Relaxed structures: SiO2

Biaxial strain was applied to SiO2 in the (111) plane. Positive strain is tensile. The atoms and the rest of the lattice relaxed, so that the only stress is the imposed one.

SiO2 (Ia-3d), relaxed in PBEsol:
{"group": "Ia-3d", "cell": {"a": 13.577}, "sites": [["O", "96h", 0.0292, 0.1169, 0.3566], ["Si", "48g", 0.0885, 0.125, 0.8385]]}

SiO2 (Ia-3d), relaxed in r2SCAN:
{"group": "Ia-3d", "cell": {"a": 13.534}, "sites": [["O", "96h", 0.029, 0.1172, 0.3569], ["Si", "48g", 0.0886, 0.125, 0.8386]]}

SiO2 (Ia-3d), -1.5% biaxial strain in the (111) plane, relaxed in PBEsol:
{"group": "R-3c", "cell": {"a": 18.912, "c": 11.894}, "sites": [["O", "36f", 0.0083, 0.1378, 0.4691], ["O", "36f", 0.0486, 0.4365, 0.3365], ["O", "36f", 0.0571, 0.1858, 0.8278], ["O", "36f", 0.0613, 0.5171, 0.6802], ["Si", "18e", 0, 0.2074, 0.75], ["Si", "18e", 0, 0.463, 0.25], ["Si", "36f", 0.0749, 0.1812, 0.96]]}

SiO2 (Ia-3d), -1.5% biaxial strain in the (111) plane, relaxed in r2SCAN:
{"group": "R-3c", "cell": {"a": 18.853, "c": 11.855}, "sites": [["O", "36f", 0.0083, 0.1378, 0.4696], ["O", "36f", 0.0488, 0.4369, 0.3364], ["O", "36f", 0.057, 0.186, 0.8281], ["O", "36f", 0.0615, 0.5176, 0.6803], ["Si", "18e", 0, 0.2075, 0.75], ["Si", "18e", 0, 0.463, 0.25], ["Si", "36f", 0.075, 0.1811, 0.9599]]}

SiO2 (Ia-3d), -0.75% biaxial strain in the (111) plane, relaxed in PBEsol:
{"group": "R-3c", "cell": {"a": 19.056, "c": 11.845}, "sites": [["O", "36f", 0.0095, 0.1366, 0.4658], ["O", "36f", 0.044, 0.4351, 0.3414], ["O", "36f", 0.0538, 0.1874, 0.8315], ["O", "36f", 0.0644, 0.5185, 0.6867], ["Si", "18e", 0, 0.2105, 0.75], ["Si", "18e", 0, 0.4634, 0.25], ["Si", "36f", 0.0729, 0.1799, 0.9627]]}

SiO2 (Ia-3d), -0.75% biaxial strain in the (111) plane, relaxed in r2SCAN:
{"group": "R-3c", "cell": {"a": 18.996, "c": 11.806}, "sites": [["O", "36f", 0.0095, 0.1367, 0.4667], ["O", "36f", 0.0447, 0.4357, 0.3409], ["O", "36f", 0.0539, 0.1874, 0.8315], ["O", "36f", 0.0644, 0.519, 0.6862], ["Si", "18e", 0, 0.2103, 0.75], ["Si", "18e", 0, 0.4634, 0.25], ["Si", "36f", 0.0731, 0.18, 0.9624]]}

SiO2 (Ia-3d), +0.75% biaxial strain in the (111) plane, relaxed in PBEsol:
{"group": "R-3c", "cell": {"a": 19.344, "c": 11.667}, "sites": [["O", "36f", 0.011, 0.135, 0.462], ["O", "36f", 0.0386, 0.4332, 0.3476], ["O", "36f", 0.0496, 0.1898, 0.8364], ["O", "36f", 0.0686, 0.5218, 0.6954], ["Si", "18e", 0, 0.2145, 0.75], ["Si", "18e", 0, 0.4634, 0.25], ["Si", "36f", 0.0708, 0.1783, 0.9666]]}

SiO2 (Ia-3d), +0.75% biaxial strain in the (111) plane, relaxed in r2SCAN:
{"group": "R-3c", "cell": {"a": 19.284, "c": 11.623}, "sites": [["O", "36f", 0.0113, 0.1349, 0.4619], ["O", "36f", 0.038, 0.4332, 0.3482], ["O", "36f", 0.0488, 0.1902, 0.8375], ["O", "36f", 0.0692, 0.5224, 0.6965], ["Si", "18e", 0, 0.2152, 0.75], ["Si", "18e", 0, 0.4635, 0.25], ["Si", "36f", 0.0704, 0.1782, 0.967]]}

SiO2 (Ia-3d), +1.5% biaxial strain in the (111) plane, relaxed in PBEsol:
{"group": "R-3c", "cell": {"a": 19.488, "c": 11.568}, "sites": [["O", "36f", 0.0115, 0.1344, 0.4608], ["O", "36f", 0.037, 0.4326, 0.3496], ["O", "36f", 0.0483, 0.1907, 0.8381], ["O", "36f", 0.0699, 0.5233, 0.6985], ["Si", "18e", 0, 0.2159, 0.75], ["Si", "18e", 0, 0.4633, 0.25], ["Si", "36f", 0.0702, 0.1778, 0.9682]]}

SiO2 (Ia-3d), +1.5% biaxial strain in the (111) plane, relaxed in r2SCAN:
{"group": "R-3c", "cell": {"a": 19.427, "c": 11.529}, "sites": [["O", "36f", 0.0117, 0.1345, 0.4612], ["O", "36f", 0.037, 0.4328, 0.3497], ["O", "36f", 0.0479, 0.1909, 0.8386], ["O", "36f", 0.0702, 0.5237, 0.6986], ["Si", "18e", 0, 0.2161, 0.75], ["Si", "18e", 0, 0.4633, 0.25], ["Si", "36f", 0.0701, 0.1777, 0.9682]]}

SiO2 (Ia-3d), +1.5% biaxial strain in the (111) plane, other dimensions held, relaxed in PBEsol:
{"group": "R-3c", "cell": {"a": 19.488, "c": 11.758}, "sites": [["O", "36f", 0.0113, 0.1353, 0.4638], ["O", "36f", 0.04, 0.4344, 0.3468], ["O", "36f", 0.0495, 0.1899, 0.8371], ["O", "36f", 0.0685, 0.5227, 0.6946], ["Si", "18e", 0, 0.214, 0.75], ["Si", "18e", 0, 0.4631, 0.25], ["Si", "36f", 0.0709, 0.1785, 0.9667]]}

SiO2 (Ia-3d), +1.5% biaxial strain in the (111) plane, other dimensions held, relaxed in r2SCAN:
{"group": "R-3c", "cell": {"a": 19.427, "c": 11.721}, "sites": [["O", "36f", 0.0114, 0.1354, 0.4643], ["O", "36f", 0.0402, 0.4347, 0.3467], ["O", "36f", 0.0492, 0.1901, 0.8374], ["O", "36f", 0.0687, 0.5231, 0.6946], ["Si", "18e", 0, 0.2141, 0.75], ["Si", "18e", 0, 0.4632, 0.25], ["Si", "36f", 0.0709, 0.1785, 0.9667]]}
